Relaxed structures: Cd3HgTe4

One point defect at a time was put into Cd3HgTe4: Cd vacancy (site 2 of 3); Cd vacancy (site 3 of 3). The perfect cell has 32 atoms. Its lattice was held, and the atoms relaxed.

Cd3HgTe4 (P3m1), relaxed in r2SCAN+D3(BJ):
{"group": "P3m1", "cell": {"a": 4.605, "c": 15.112}, "sites": [["Cd", "1a", 0, 0, 0.7502], ["Cd", "1c", "2/3", "1/3", 0.5002], ["Cd", "1c", "2/3", "1/3", 0.9997], ["Hg", "1a", 0, 0, 0.2506], ["Te", "1a", 0, 0, 0.4379], ["Te", "1a", 0, 0, 0.9372], ["Te", "1c", "2/3", "1/3", 0.1869], ["Te", "1c", "2/3", "1/3", 0.6874]]}

A neutral Cd vacancy (site 2 of 3) in Cd3HgTe4 (P3m1), 32-atom cell, relaxed in r2SCAN:
{"group": "P3m1", "cell": {"a": 9.27, "c": 15.197}, "sites": [["Cd", "1a", 0, 0, 0.7436], ["Cd", "1b", "1/3", "2/3", 0.0006], ["Cd", "3d", 0.0159, 0.5079, 0.7471], ["Cd", "3d", 0.3325, 0.1662, 0.9991], ["Cd", "3d", 0.3441, 0.1721, 0.4966], ["Hg", "1a", 0, 0, 0.2543], ["Hg", "3d", 0.5006, 0.0012, 0.2614], ["Te", "1a", 0, 0, 0.4401], ["Te", "1a", 0, 0, 0.9341], ["Te", "1b", "1/3", "2/3", 0.1877], ["Te", "1b", "1/3", "2/3", 0.6694], ["Te", "3d", 0.0006, 0.5003, 0.9361], ["Te", "3d", 0.0198, 0.5099, 0.4429], ["Te", "3d", 0.3348, 0.1674, 0.1877], ["Te", "3d", 0.3369, 0.1684, 0.6859]]}

A neutral Cd vacancy (site 2 of 3) in Cd3HgTe4 (P3m1), 32-atom cell, relaxed in PBEsol:
{"group": "P3m1", "cell": {"a": 9.175, "c": 15.038}, "sites": [["Cd", "1a", 0, 0, 0.001], ["Cd", "1c", "2/3", "1/3", 0.7437], ["Cd", "3d", 0.0124, 0.5062, 0.4958], ["Cd", "3d", 0.1583, 0.3166, 0.7465], ["Cd", "3d", 0.5003, 0.0005, 0.9995], ["Hg", "1c", "2/3", "1/3", 0.2543], ["Hg", "3d", 0.167, 0.334, 0.2619], ["Te", "1a", 0, 0, 0.1881], ["Te", "1a", 0, 0, 0.6658], ["Te", "1c", "2/3", "1/3", 0.4406], ["Te", "1c", "2/3", "1/3", 0.9342], ["Te", "3d", 0.0021, 0.501, 0.1882], ["Te", "3d", 0.0037, 0.5019, 0.6856], ["Te", "3d", 0.1542, 0.3084, 0.4444], ["Te", "3d", 0.1662, 0.3324, 0.9355]]}

A neutral Cd vacancy (site 2 of 3) in Cd3HgTe4 (P3m1), 32-atom cell, relaxed in r2SCAN+D3(BJ):
{"group": "P3m1", "cell": {"a": 9.211, "c": 15.112}, "sites": [["Cd", "1a", 0, 0, 0.7434], ["Cd", "1b", "1/3", "2/3", 0.0007], ["Cd", "3d", 0.0169, 0.5084, 0.7467], ["Cd", "3d", 0.3326, 0.1663, 0.9993], ["Cd", "3d", 0.3452, 0.1726, 0.4961], ["Hg", "1a", 0, 0, 0.2543], ["Hg", "3d", 0.5003, 0.0006, 0.2623], ["Te", "1a", 0, 0, 0.4403], ["Te", "1a", 0, 0, 0.934], ["Te", "1b", "1/3", "2/3", 0.1876], ["Te", "1b", "1/3", "2/3", 0.6667], ["Te", "3d", 0.0007, 0.5004, 0.9356], ["Te", "3d", 0.0241, 0.512, 0.4441], ["Te", "3d", 0.3354, 0.1677, 0.1879], ["Te", "3d", 0.3372, 0.1686, 0.6857]]}

A neutral Cd vacancy (site 3 of 3) in Cd3HgTe4 (P3m1), 32-atom cell, spin-polarized, relaxed in r2SCAN:
{"group": "P3m1", "cell": {"a": 9.27, "c": 15.197}, "sites": [["Cd", "1b", "1/3", "2/3", 0.504], ["Cd", "1b", "1/3", "2/3", 0.9931], ["Cd", "3d", 0.3193, 0.1596, 0.9961], ["Cd", "3d", 0.3348, 0.1674, 0.508], ["Cd", "3d", 0.5056, 0.0112, 0.7456], ["Hg", "1a", 0, 0, 0.2545], ["Hg", "3d", 0.0005, 0.5003, 0.2515], ["Te", "1a", 0, 0, 0.4401], ["Te", "1a", 0, 0, 0.9209], ["Te", "1b", "1/3", "2/3", 0.1842], ["Te", "1b", "1/3", "2/3", 0.6905], ["Te", "3d", 0.315, 0.1575, 0.6922], ["Te", "3d", 0.332, 0.166, 0.1859], ["Te", "3d", 0.5004, 0.0008, 0.4389], ["Te", "3d", 0.5016, 0.0032, 0.936]]}

A neutral Cd vacancy (site 3 of 3) in Cd3HgTe4 (P3m1), 32-atom cell, spin-polarized, relaxed in PBEsol:
{"group": "P3m1", "cell": {"a": 9.175, "c": 15.038}, "sites": [["Cd", "1b", "1/3", "2/3", 0.5043], ["Cd", "1b", "1/3", "2/3", 0.9929], ["Cd", "3d", 0.3181, 0.1591, 0.9955], ["Cd", "3d", 0.3343, 0.1672, 0.5095], ["Cd", "3d", 0.5066, 0.0132, 0.7445], ["Hg", "1a", 0, 0, 0.2543], ["Hg", "3d", 0.0003, 0.5002, 0.2516], ["Te", "1a", 0, 0, 0.4404], ["Te", "1a", 0, 0, 0.9169], ["Te", "1b", "1/3", "2/3", 0.1841], ["Te", "1b", "1/3", "2/3", 0.691], ["Te", "3d", 0.3088, 0.1544, 0.6939], ["Te", "3d", 0.3318, 0.1659, 0.1855], ["Te", "3d", 0.5007, 0.0015, 0.4394], ["Te", "3d", 0.5018, 0.0036, 0.9354]]}

A neutral Cd vacancy (site 3 of 3) in Cd3HgTe4 (P3m1), 32-atom cell, spin-polarized, relaxed in r2SCAN+D3(BJ):
{"group": "P3m1", "cell": {"a": 9.211, "c": 15.112}, "sites": [["Cd", "1b", "1/3", "2/3", 0.5042], ["Cd", "1b", "1/3", "2/3", 0.9929], ["Cd", "3d", 0.318, 0.159, 0.9957], ["Cd", "3d", 0.3342, 0.1671, 0.5091], ["Cd", "3d", 0.5062, 0.0124, 0.7451], ["Hg", "1a", 0, 0, 0.2545], ["Hg", "3d", 0.0004, 0.5002, 0.2517], ["Te", "1a", 0, 0, 0.4401], ["Te", "1a", 0, 0, 0.9177], ["Te", "1b", "1/3", "2/3", 0.184], ["Te", "1b", "1/3", "2/3", 0.6907], ["Te", "3d", 0.3104, 0.1552, 0.6933], ["Te", "3d", 0.3319, 0.1659, 0.1854], ["Te", "3d", 0.5007, 0.0013, 0.4392], ["Te", "3d", 0.5018, 0.0036, 0.9358]]}
